Tetragonal BSi2As from first principles

The starting structure is a calculated one from the Alexandria database (agm002797306).

VASP relaxed the cell in r2SCAN, with PBE PAW potentials (B, Si, As), a 520 eV cutoff, Gaussian smearing of 0.02 eV. That geometry also served for the hybrid HSE06 (VASP). A copy was also relaxed with PBEsol (VASP).

Computing times, on virtual CPUs of a shared AMD EPYC server
Method | k-points | One run
r2SCAN (VASP) | 6×6×6 | not given
r2SCAN (GPAW) | 6×6×6 | 2.2 min on 2 CPUs
PBEsol (VASP) | 6×6×6 | not given
LAK (VASP) | 6×6×6 | not given
TASK (VASP) | 6×6×6 | not given
HSE06 (VASP) | 3×3×3 | not given
One run is the wall time to compute the 8-atom cell from scratch, at fixed geometry with those k-points, plus any analysis of its bands, orbitals and charges, which differs between methods. Semilocal runs correct the energies, forces and stresses of HSE06 (VASP) for a coarse k-mesh, and a single run's time leaves them out.

The hardness isn't simulated, but is estimated as 0.151 times the shear modulus, by Teter's empirical rule. In tests on known covalent crystals, that was typically within 20% of the measured hardness, and at times 50% off. It leaves out the hardening of real samples by alloying, dopants and other defects. The HSE06 k-mesh is coarse, which can put its gap about 0.1 eV off.

The crystal is tetragonal (I-42d). Its primitive cell in POSCAR format:
BSi2As
1.0
-2.5422 2.5422 5.0211
2.5422 -2.5422 5.0211
2.5422 2.5422 -5.0211
B Si As
2 4 2
Direct
0.75 0.25 0.5
0 0 0
0.6871 0.625 0.5621
0.375 0.9371 0.0621
0.0629 0.125 0.4379
0.875 0.3129 0.9379
0.25 0.75 0.5
0.5 0.5 0

Si has 2 As at 2.39 and 2 B at 2.03 Å.

Property | Method and value
Band gap (eV) | r2SCAN gives 0.27, HSE06 gives 0.66, PBEsol gives 0.00
Formation energy (eV/atom) | r2SCAN gives −0.094, PBEsol gives −0.061
Volume per atom (Å³) | r2SCAN gives 16.22, PBEsol gives 16.16
Bulk modulus (GPa) | PBEsol gives 111
Vickers hardness estimate (GPa) | PBEsol gives 12.6
Harmonic-mean electron mass (m_e) | HSE06 gives 0.284

The r2SCAN gap is so narrow that the bands may be crossed or inverted.

At 0 K, PBEsol finds no imaginary vibration at the zone centre.